Relaxed structures: Zn8SSe7

One point defect at a time was put into Zn8SSe7: Zn vacancy (site 8 of 8); Se vacancy (site 1 of 7); Se vacancy (site 5 of 7). The perfect cell has 48 atoms. Its lattice was held, and the atoms relaxed.

Zn8SSe7 (P3m1), relaxed in r2SCAN+D3(BJ)-ATM:
{"group": "P3m1", "cell": {"a": 3.959, "c": 26.026}, "sites": [["S", "1c", "2/3", "1/3", 0.1558], ["Se", "1b", "1/3", "2/3", 0.0351], ["Se", "1b", "1/3", "2/3", 0.2779], ["Se", "1b", "1/3", "2/3", 0.5303], ["Se", "1b", "1/3", "2/3", 0.7827], ["Se", "1c", "2/3", "1/3", 0.4041], ["Se", "1c", "2/3", "1/3", 0.6565], ["Se", "1c", "2/3", "1/3", 0.9089], ["Zn", "1b", "1/3", "2/3", 0.1293], ["Zn", "1b", "1/3", "2/3", 0.3719], ["Zn", "1b", "1/3", "2/3", 0.6242], ["Zn", "1b", "1/3", "2/3", 0.8766], ["Zn", "1c", "2/3", "1/3", 0.0028], ["Zn", "1c", "2/3", "1/3", 0.2453], ["Zn", "1c", "2/3", "1/3", 0.498], ["Zn", "1c", "2/3", "1/3", 0.7504]]}

A neutral Zn vacancy (site 8 of 8) in Zn8SSe7 (P3m1), 48-atom cell, relaxed in r2SCAN:
{"group": "P31m", "cell": {"a": 6.886, "c": 26.124}, "sites": [["S", "3c", 0, 0.3502, 0.1546], ["Se", "1a", 0, 0, 0.0405], ["Se", "1a", 0, 0, 0.2755], ["Se", "1a", 0, 0, 0.5304], ["Se", "1a", 0, 0, 0.7829], ["Se", "2b", "1/3", "2/3", 0.0347], ["Se", "2b", "1/3", "2/3", 0.2776], ["Se", "2b", "1/3", "2/3", 0.53], ["Se", "2b", "1/3", "2/3", 0.7836], ["Se", "3c", 0, 0.3321, 0.9099], ["Se", "3c", 0, 0.3321, 0.4035], ["Se", "3c", 0, 0.3337, 0.6568], ["Zn", "1a", 0, 0, 0.3689], ["Zn", "1a", 0, 0, 0.6244], ["Zn", "1a", 0, 0, 0.8772], ["Zn", "2b", "1/3", "2/3", 0.1313], ["Zn", "2b", "1/3", "2/3", 0.3709], ["Zn", "2b", "1/3", "2/3", 0.6241], ["Zn", "2b", "1/3", "2/3", 0.8782], ["Zn", "3c", 0, 0.3238, 0.0054], ["Zn", "3c", 0, 0.3328, 0.4974], ["Zn", "3c", 0, 0.3339, 0.751], ["Zn", "3c", 0, 0.3358, 0.2413]]}

A neutral Zn vacancy (site 8 of 8) in Zn8SSe7 (P3m1), 48-atom cell, relaxed in PBEsol:
{"group": "P31m", "cell": {"a": 6.846, "c": 25.972}, "sites": [["S", "3c", 0, 0.3463, 0.1538], ["Se", "1a", 0, 0, 0.043], ["Se", "1a", 0, 0, 0.2751], ["Se", "1a", 0, 0, 0.5303], ["Se", "1a", 0, 0, 0.783], ["Se", "2b", "1/3", "2/3", 0.0349], ["Se", "2b", "1/3", "2/3", 0.277], ["Se", "2b", "1/3", "2/3", 0.5299], ["Se", "2b", "1/3", "2/3", 0.784], ["Se", "3c", 0, 0.3316, 0.9105], ["Se", "3c", 0, 0.3321, 0.4032], ["Se", "3c", 0, 0.3338, 0.6569], ["Zn", "1a", 0, 0, 0.3685], ["Zn", "1a", 0, 0, 0.6245], ["Zn", "1a", 0, 0, 0.8773], ["Zn", "2b", "1/3", "2/3", 0.1315], ["Zn", "2b", "1/3", "2/3", 0.3704], ["Zn", "2b", "1/3", "2/3", 0.624], ["Zn", "2b", "1/3", "2/3", 0.8788], ["Zn", "3c", 0, 0.3217, 0.0059], ["Zn", "3c", 0, 0.3328, 0.4971], ["Zn", "3c", 0, 0.3342, 0.7512], ["Zn", "3c", 0, 0.3357, 0.2407]]}

A neutral Zn vacancy (site 8 of 8) in Zn8SSe7 (P3m1), 48-atom cell, relaxed in r2SCAN+D3(BJ)-ATM:
{"group": "P31m", "cell": {"a": 6.858, "c": 26.026}, "sites": [["S", "3c", 0, 0.6532, 0.1541], ["Se", "1a", 0, 0, 0.0418], ["Se", "1a", 0, 0, 0.2755], ["Se", "1a", 0, 0, 0.5304], ["Se", "1a", 0, 0, 0.783], ["Se", "2b", "1/3", "2/3", 0.0347], ["Se", "2b", "1/3", "2/3", 0.2773], ["Se", "2b", "1/3", "2/3", 0.53], ["Se", "2b", "1/3", "2/3", 0.7839], ["Se", "3c", 0, 0.6663, 0.6569], ["Se", "3c", 0, 0.6678, 0.4034], ["Se", "3c", 0, 0.6682, 0.9102], ["Zn", "1a", 0, 0, 0.3689], ["Zn", "1a", 0, 0, 0.6244], ["Zn", "1a", 0, 0, 0.8772], ["Zn", "2b", "1/3", "2/3", 0.1313], ["Zn", "2b", "1/3", "2/3", 0.3706], ["Zn", "2b", "1/3", "2/3", 0.6241], ["Zn", "2b", "1/3", "2/3", 0.8785], ["Zn", "3c", 0, 0.6648, 0.241], ["Zn", "3c", 0, 0.6659, 0.7511], ["Zn", "3c", 0, 0.6672, 0.4973], ["Zn", "3c", 0, 0.6773, 0.0056]]}

A neutral Se vacancy (site 1 of 7) in Zn8SSe7 (P3m1), 48-atom cell, relaxed in r2SCAN:
{"group": "P31m", "cell": {"a": 6.886, "c": 26.124}, "sites": [["S", "1a", 0, 0, 0.1539], ["S", "2b", "1/3", "2/3", 0.151], ["Se", "1a", 0, 0, 0.4042], ["Se", "1a", 0, 0, 0.6579], ["Se", "2b", "1/3", "2/3", 0.4041], ["Se", "2b", "1/3", "2/3", 0.6621], ["Se", "2b", "1/3", "2/3", 0.9091], ["Se", "3c", 0, 0.6653, 0.2759], ["Se", "3c", 0, 0.6657, 0.5324], ["Se", "3c", 0, 0.6753, 0.789], ["Se", "3c", 0, 0.6816, 0.0289], ["Zn", "1a", 0, 0, 0.2437], ["Zn", "1a", 0, 0, 0.4993], ["Zn", "1a", 0, 0, 0.7511], ["Zn", "1a", 0, 0, 0.978], ["Zn", "2b", "1/3", "2/3", 0.0031], ["Zn", "2b", "1/3", "2/3", 0.2414], ["Zn", "2b", "1/3", "2/3", 0.4988], ["Zn", "2b", "1/3", "2/3", 0.7578], ["Zn", "3c", 0, 0.6631, 0.6272], ["Zn", "3c", 0, 0.6664, 0.3707], ["Zn", "3c", 0, 0.6722, 0.124], ["Zn", "3c", 0, 0.7045, 0.8845]]}

A neutral Se vacancy (site 1 of 7) in Zn8SSe7 (P3m1), 48-atom cell, relaxed in PBEsol:
{"group": "P31m", "cell": {"a": 6.846, "c": 25.972}, "sites": [["S", "1a", 0, 0, 0.1536], ["S", "2b", "1/3", "2/3", 0.1503], ["Se", "1a", 0, 0, 0.4042], ["Se", "1a", 0, 0, 0.6579], ["Se", "2b", "1/3", "2/3", 0.404], ["Se", "2b", "1/3", "2/3", 0.6628], ["Se", "2b", "1/3", "2/3", 0.9089], ["Se", "3c", 0, 0.665, 0.2756], ["Se", "3c", 0, 0.6655, 0.5327], ["Se", "3c", 0, 0.6763, 0.7898], ["Se", "3c", 0, 0.6835, 0.0283], ["Zn", "1a", 0, 0, 0.2434], ["Zn", "1a", 0, 0, 0.4995], ["Zn", "1a", 0, 0, 0.7511], ["Zn", "1a", 0, 0, 0.9763], ["Zn", "2b", "1/3", "2/3", 0.0028], ["Zn", "2b", "1/3", "2/3", 0.2408], ["Zn", "2b", "1/3", "2/3", 0.4988], ["Zn", "2b", "1/3", "2/3", 0.7587], ["Zn", "3c", 0, 0.6624, 0.6276], ["Zn", "3c", 0, 0.6665, 0.3705], ["Zn", "3c", 0, 0.6727, 0.1236], ["Zn", "3c", 0, 0.7091, 0.8854]]}

A neutral Se vacancy (site 1 of 7) in Zn8SSe7 (P3m1), 48-atom cell, relaxed in r2SCAN+D3(BJ)-ATM:
{"group": "P31m", "cell": {"a": 6.858, "c": 26.026}, "sites": [["S", "1a", 0, 0, 0.1537], ["S", "2b", "1/3", "2/3", 0.1507], ["Se", "1a", 0, 0, 0.4043], ["Se", "1a", 0, 0, 0.6579], ["Se", "2b", "1/3", "2/3", 0.4041], ["Se", "2b", "1/3", "2/3", 0.6625], ["Se", "2b", "1/3", "2/3", 0.9089], ["Se", "3c", 0, 0.3173, 0.0286], ["Se", "3c", 0, 0.324, 0.7895], ["Se", "3c", 0, 0.3344, 0.5326], ["Se", "3c", 0, 0.3349, 0.2758], ["Zn", "1a", 0, 0, 0.2436], ["Zn", "1a", 0, 0, 0.4994], ["Zn", "1a", 0, 0, 0.751], ["Zn", "1a", 0, 0, 0.9769], ["Zn", "2b", "1/3", "2/3", 0.0029], ["Zn", "2b", "1/3", "2/3", 0.2411], ["Zn", "2b", "1/3", "2/3", 0.4988], ["Zn", "2b", "1/3", "2/3", 0.7583], ["Zn", "3c", 0, 0.2919, 0.885], ["Zn", "3c", 0, 0.3275, 0.1237], ["Zn", "3c", 0, 0.3335, 0.3706], ["Zn", "3c", 0, 0.3374, 0.6274]]}

A neutral Se vacancy (site 5 of 7) in Zn8SSe7 (P3m1), 48-atom cell, relaxed in r2SCAN:
{"group": "P31m", "cell": {"a": 6.886, "c": 26.124}, "sites": [["S", "1a", 0, 0, 0.1578], ["S", "2b", "1/3", "2/3", 0.1614], ["Se", "1a", 0, 0, 0.6547], ["Se", "1a", 0, 0, 0.909], ["Se", "2b", "1/3", "2/3", 0.4044], ["Se", "2b", "1/3", "2/3", 0.6513], ["Se", "2b", "1/3", "2/3", 0.909], ["Se", "3c", 0, 0.665, 0.7807], ["Se", "3c", 0, 0.6659, 0.0372], ["Se", "3c", 0, 0.6748, 0.2842], ["Se", "3c", 0, 0.682, 0.5241], ["Zn", "1a", 0, 0, 0.0041], ["Zn", "1a", 0, 0, 0.2466], ["Zn", "1a", 0, 0, 0.4728], ["Zn", "1a", 0, 0, 0.749], ["Zn", "2b", "1/3", "2/3", 0.0037], ["Zn", "2b", "1/3", "2/3", 0.2524], ["Zn", "2b", "1/3", "2/3", 0.4984], ["Zn", "2b", "1/3", "2/3", 0.7464], ["Zn", "3c", 0, 0.664, 0.1323], ["Zn", "3c", 0, 0.6663, 0.8755], ["Zn", "3c", 0, 0.6727, 0.6189], ["Zn", "3c", 0, 0.7039, 0.3797]]}

A neutral Se vacancy (site 5 of 7) in Zn8SSe7 (P3m1), 48-atom cell, relaxed in PBEsol:
{"group": "P31m", "cell": {"a": 6.846, "c": 25.972}, "sites": [["S", "1a", 0, 0, 0.1577], ["S", "2b", "1/3", "2/3", 0.162], ["Se", "1a", 0, 0, 0.6546], ["Se", "1a", 0, 0, 0.9091], ["Se", "2b", "1/3", "2/3", 0.4041], ["Se", "2b", "1/3", "2/3", 0.6506], ["Se", "2b", "1/3", "2/3", 0.9091], ["Se", "3c", 0, 0.6647, 0.7805], ["Se", "3c", 0, 0.6657, 0.0376], ["Se", "3c", 0, 0.6756, 0.2849], ["Se", "3c", 0, 0.6839, 0.5234], ["Zn", "1a", 0, 0, 0.0043], ["Zn", "1a", 0, 0, 0.2465], ["Zn", "1a", 0, 0, 0.4711], ["Zn", "1a", 0, 0, 0.749], ["Zn", "2b", "1/3", "2/3", 0.0038], ["Zn", "2b", "1/3", "2/3", 0.2531], ["Zn", "2b", "1/3", "2/3", 0.4981], ["Zn", "2b", "1/3", "2/3", 0.7459], ["Zn", "3c", 0, 0.6636, 0.1328], ["Zn", "3c", 0, 0.6662, 0.8754], ["Zn", "3c", 0, 0.6734, 0.6183], ["Zn", "3c", 0, 0.7084, 0.3804]]}

A neutral Se vacancy (site 5 of 7) in Zn8SSe7 (P3m1), 48-atom cell, relaxed in r2SCAN+D3(BJ)-ATM:
{"group": "P31m", "cell": {"a": 6.858, "c": 26.026}, "sites": [["S", "1a", 0, 0, 0.1577], ["S", "2b", "1/3", "2/3", 0.1617], ["Se", "1a", 0, 0, 0.6547], ["Se", "1a", 0, 0, 0.909], ["Se", "2b", "1/3", "2/3", 0.4042], ["Se", "2b", "1/3", "2/3", 0.651], ["Se", "2b", "1/3", "2/3", 0.909], ["Se", "3c", 0, 0.3169, 0.5237], ["Se", "3c", 0, 0.3247, 0.2847], ["Se", "3c", 0, 0.3342, 0.0374], ["Se", "3c", 0, 0.3352, 0.7806], ["Zn", "1a", 0, 0, 0.0041], ["Zn", "1a", 0, 0, 0.2465], ["Zn", "1a", 0, 0, 0.4718], ["Zn", "1a", 0, 0, 0.749], ["Zn", "2b", "1/3", "2/3", 0.0037], ["Zn", "2b", "1/3", "2/3", 0.2529], ["Zn", "2b", "1/3", "2/3", 0.4982], ["Zn", "2b", "1/3", "2/3", 0.7461], ["Zn", "3c", 0, 0.2924, 0.3802], ["Zn", "3c", 0, 0.3269, 0.6186], ["Zn", "3c", 0, 0.3337, 0.8755], ["Zn", "3c", 0, 0.3363, 0.1325]]}
